Relaxed structures: GaB2NAs2

In GaB2NAs2, every As atom was replaced by P or Sb. Each began in the structure of GaB2NAs2, and the atoms and the lattice relaxed within its symmetry.

GaB2NAs2 (P3m1), relaxed in r2SCAN (our DFT code):
{"group": "P3m1", "cell": {"a": 3.326, "c": 8.198}, "sites": [["As", "1a", 0, 0, 0.9838], ["As", "1c", "2/3", "1/3", 0.3215], ["B", "1a", 0, 0, 0.2354], ["B", "1b", "1/3", "2/3", 0.8896], ["Ga", "1c", "2/3", "1/3", 0.6208], ["N", "1b", "1/3", "2/3", 0.6987]]}

GaB2NAs2 (P3m1), relaxed in SOGGA (VASP):
{"group": "P3m1", "cell": {"a": 3.312, "c": 8.179}, "sites": [["As", "1a", 0, 0, 0.984], ["As", "1c", "2/3", "1/3", 0.3217], ["B", "1a", 0, 0, 0.2353], ["B", "1b", "1/3", "2/3", 0.8894], ["Ga", "1c", "2/3", "1/3", 0.621], ["N", "1b", "1/3", "2/3", 0.6986]]}

GaB2NAs2 (P3m1), relaxed in LDA (GPAW):
{"group": "P3m1", "cell": {"a": 3.303, "c": 8.146}, "sites": [["As", "1a", 0, 0, 0.984], ["As", "1c", "2/3", "1/3", 0.3205], ["B", "1a", 0, 0, 0.235], ["B", "1b", "1/3", "2/3", 0.8899], ["Ga", "1c", "2/3", "1/3", 0.62], ["N", "1b", "1/3", "2/3", 0.7006]]}

GaB2NAs2 (P3m1), relaxed in HISS (our DFT code):
{"group": "P3m1", "cell": {"a": 3.3, "c": 8.146}, "sites": [["As", "1a", 0, 0, 0.9839], ["As", "1c", "2/3", "1/3", 0.3215], ["B", "1a", 0, 0, 0.2354], ["B", "1b", "1/3", "2/3", 0.8895], ["Ga", "1c", "2/3", "1/3", 0.6214], ["N", "1b", "1/3", "2/3", 0.6983]]}

GaB2NP2 (P3m1), relaxed in PBEsol (our DFT code):
{"group": "P3m1", "cell": {"a": 3.195, "c": 7.926}, "sites": [["B", "1a", 0, 0, 0.2344], ["B", "1b", "1/3", "2/3", 0.8977], ["Ga", "1c", "2/3", "1/3", 0.6141], ["N", "1b", "1/3", "2/3", 0.7], ["P", "1a", 0, 0, 0.9875], ["P", "1c", "2/3", "1/3", 0.3163]]}

GaB2NP2 (P3m1), relaxed in SOGGA (VASP):
{"group": "P3m1", "cell": {"a": 3.187, "c": 7.908}, "sites": [["B", "1a", 0, 0, 0.2345], ["B", "1b", "1/3", "2/3", 0.8977], ["Ga", "1c", "2/3", "1/3", 0.6141], ["N", "1b", "1/3", "2/3", 0.6996], ["P", "1a", 0, 0, 0.9877], ["P", "1c", "2/3", "1/3", 0.3165]]}

GaB2NP2 (P3m1), relaxed in LDA (GPAW):
{"group": "P3m1", "cell": {"a": 3.185, "c": 7.9}, "sites": [["B", "1a", 0, 0, 0.2339], ["B", "1b", "1/3", "2/3", 0.8982], ["Ga", "1c", "2/3", "1/3", 0.6134], ["N", "1b", "1/3", "2/3", 0.7021], ["P", "1a", 0, 0, 0.9875], ["P", "1c", "2/3", "1/3", 0.3149]]}

GaB2NP2 (P3m1), relaxed in HSE06 (our DFT code):
{"group": "P3m1", "cell": {"a": 3.199, "c": 7.929}, "sites": [["B", "1a", 0, 0, 0.2342], ["B", "1b", "1/3", "2/3", 0.8974], ["Ga", "1c", "2/3", "1/3", 0.6152], ["N", "1b", "1/3", "2/3", 0.6997], ["P", "1a", 0, 0, 0.9872], ["P", "1c", "2/3", "1/3", 0.3163]]}

GaB2NP2 (P3m1), relaxed in HISS (our DFT code):
{"group": "P3m1", "cell": {"a": 3.184, "c": 7.891}, "sites": [["B", "1a", 0, 0, 0.2344], ["B", "1b", "1/3", "2/3", 0.8972], ["Ga", "1c", "2/3", "1/3", 0.6153], ["N", "1b", "1/3", "2/3", 0.6991], ["P", "1a", 0, 0, 0.9872], ["P", "1c", "2/3", "1/3", 0.3168]]}

GaB2NSb2 (P3m1), relaxed in PBEsol (our DFT code):
{"group": "P3m1", "cell": {"a": 3.557, "c": 8.785}, "sites": [["B", "1a", 0, 0, 0.2357], ["B", "1b", "1/3", "2/3", 0.8745], ["Ga", "1c", "2/3", "1/3", 0.6323], ["N", "1b", "1/3", "2/3", 0.6991], ["Sb", "1a", 0, 0, 0.98], ["Sb", "1c", "2/3", "1/3", 0.3283]]}

GaB2NSb2 (P3m1), relaxed in SOGGA (VASP):
{"group": "P3m1", "cell": {"a": 3.549, "c": 8.776}, "sites": [["B", "1a", 0, 0, 0.2357], ["B", "1b", "1/3", "2/3", 0.874], ["Ga", "1c", "2/3", "1/3", 0.6328], ["N", "1b", "1/3", "2/3", 0.6982], ["Sb", "1a", 0, 0, 0.9801], ["Sb", "1c", "2/3", "1/3", 0.3291]]}

GaB2NSb2 (P3m1), relaxed in LDA (GPAW):
{"group": "P3m1", "cell": {"a": 3.525, "c": 8.704}, "sites": [["B", "1a", 0, 0, 0.2358], ["B", "1b", "1/3", "2/3", 0.8753], ["Ga", "1c", "2/3", "1/3", 0.6312], ["N", "1b", "1/3", "2/3", 0.6995], ["Sb", "1a", 0, 0, 0.9801], ["Sb", "1c", "2/3", "1/3", 0.3281]]}

GaB2NSb2 (P3m1), relaxed in HSE06 (our DFT code):
{"group": "P3m1", "cell": {"a": 3.557, "c": 8.777}, "sites": [["B", "1a", 0, 0, 0.2359], ["B", "1b", "1/3", "2/3", 0.8756], ["Ga", "1c", "2/3", "1/3", 0.6322], ["N", "1b", "1/3", "2/3", 0.6989], ["Sb", "1a", 0, 0, 0.9797], ["Sb", "1c", "2/3", "1/3", 0.3277]]}

GaB2NSb2 (P3m1), relaxed in HISS (our DFT code):
{"group": "P3m1", "cell": {"a": 3.536, "c": 8.722}, "sites": [["B", "1a", 0, 0, 0.2363], ["B", "1b", "1/3", "2/3", 0.8765], ["Ga", "1c", "2/3", "1/3", 0.6314], ["N", "1b", "1/3", "2/3", 0.6983], ["Sb", "1a", 0, 0, 0.9796], ["Sb", "1c", "2/3", "1/3", 0.328]]}

GaB2NP2 (P3m1), held on the lattice of GaB2NAs2, relaxed in r2SCAN (our DFT code):
{"group": "P3m1", "cell": {"a": 3.326, "c": 8.198}, "sites": [["B", "1a", 0, 0, 0.2333], ["B", "1b", "1/3", "2/3", 0.8963], ["Ga", "1c", "2/3", "1/3", 0.6174], ["N", "1b", "1/3", "2/3", 0.7016], ["P", "1a", 0, 0, 0.986], ["P", "1c", "2/3", "1/3", 0.3154]]}

GaB2NP2 (P3m1), held on the lattice of GaB2NAs2, relaxed in PBEsol (our DFT code):
{"group": "P3m1", "cell": {"a": 3.317, "c": 8.188}, "sites": [["B", "1a", 0, 0, 0.233], ["B", "1b", "1/3", "2/3", 0.8966], ["Ga", "1c", "2/3", "1/3", 0.6171], ["N", "1b", "1/3", "2/3", 0.7025], ["P", "1a", 0, 0, 0.9862], ["P", "1c", "2/3", "1/3", 0.3146]]}

GaB2NP2 (P3m1), held on the lattice of GaB2NAs2, relaxed in SOGGA (VASP):
{"group": "P3m1", "cell": {"a": 3.312, "c": 8.179}, "sites": [["B", "1a", 0, 0, 0.2331], ["B", "1b", "1/3", "2/3", 0.8967], ["Ga", "1c", "2/3", "1/3", 0.6172], ["N", "1b", "1/3", "2/3", 0.7021], ["P", "1a", 0, 0, 0.9863], ["P", "1c", "2/3", "1/3", 0.3146]]}

GaB2NP2 (P3m1), held on the lattice of GaB2NAs2, relaxed in LDA (GPAW):
{"group": "P3m1", "cell": {"a": 3.303, "c": 8.146}, "sites": [["B", "1a", 0, 0, 0.2327], ["B", "1b", "1/3", "2/3", 0.8968], ["Ga", "1c", "2/3", "1/3", 0.6167], ["N", "1b", "1/3", "2/3", 0.7037], ["P", "1a", 0, 0, 0.9862], ["P", "1c", "2/3", "1/3", 0.3138]]}

GaB2NP2 (P3m1), held on the lattice of GaB2NAs2, relaxed in HSE06 (our DFT code):
{"group": "P3m1", "cell": {"a": 3.319, "c": 8.19}, "sites": [["B", "1a", 0, 0, 0.2329], ["B", "1b", "1/3", "2/3", 0.8962], ["Ga", "1c", "2/3", "1/3", 0.6181], ["N", "1b", "1/3", "2/3", 0.702], ["P", "1a", 0, 0, 0.9859], ["P", "1c", "2/3", "1/3", 0.3148]]}

GaB2NP2 (P3m1), held on the lattice of GaB2NAs2, relaxed in HISS (our DFT code):
{"group": "P3m1", "cell": {"a": 3.301, "c": 8.146}, "sites": [["B", "1a", 0, 0, 0.2333], ["B", "1b", "1/3", "2/3", 0.8961], ["Ga", "1c", "2/3", "1/3", 0.618], ["N", "1b", "1/3", "2/3", 0.701], ["P", "1a", 0, 0, 0.9859], ["P", "1c", "2/3", "1/3", 0.3157]]}
